Computed properties of Zr6C5N (P-31m)

Zr6C5N was derived from ZrN (P63/mmc) by replacing 83.3% of the N by C in an ordered pattern.

We optimised the atoms and lattice with plane-wave PBEsol in our DFT code, keeping the symmetry. For comparison we relaxed it with the machine-learned potential MACE-MPA-0.

Computing times, on virtual CPUs of a shared Intel Xeon (Granite Rapids) server
Method | k-points | One run
PBEsol (our DFT code) | 6×7×7 | 58 s on 1 CPU
r2SCAN (VASP) | 6×7×7 | not given
MACE-MPA-0 | n/a | under 1 s on 1 CPU
One run is the wall time to compute the 12-atom cell from scratch, at fixed geometry with those k-points, plus any analysis of its bands, orbitals and charges, which differs between methods.

The density of states is a broadened average over interpolated bands, and can be 20% or more from the value at the Fermi level itself. The formation energy's elemental references include diamond-cubic C.

The crystal is trigonal (P-31m). Its primitive cell in POSCAR format:
Zr6C5N
1.0
0 0 -5.3777
4.9271 2.8447 0
4.9271 -2.8447 0
C N Zr
5 1 6
Direct
0 0 0
0 0.3333 0.3333
0 0.6667 0.6667
0.5 0 0
0.5 0.3333 0.3333
0.5 0.6667 0.6667
0.7504 0.3381 0.6667
0.7504 0.6667 0.9952
0.7504 0.9952 0.3381
0.2496 0.3381 0.9952
0.2496 0.6667 0.3381
0.2496 0.9952 0.6667

At 0 K, PBEsol finds no imaginary vibration at the zone centre.

Formation energy (eV/atom): PBEsol gives −0.943, MACE-MPA-0 gives −0.909
Volume per atom (Å³): PBEsol gives 12.56, MACE-MPA-0 gives 12.88
Bulk modulus (GPa): PBEsol gives 237, MACE-MPA-0 gives 228
Density of states within 0.4 eV of E_F (states/eV per atom): PBEsol gives 0.26
Shear modulus (GPa): PBEsol gives 140, MACE-MPA-0 gives 143

It has no band gap in PBEsol, and the states at the Fermi level are mainly Zr d and C p.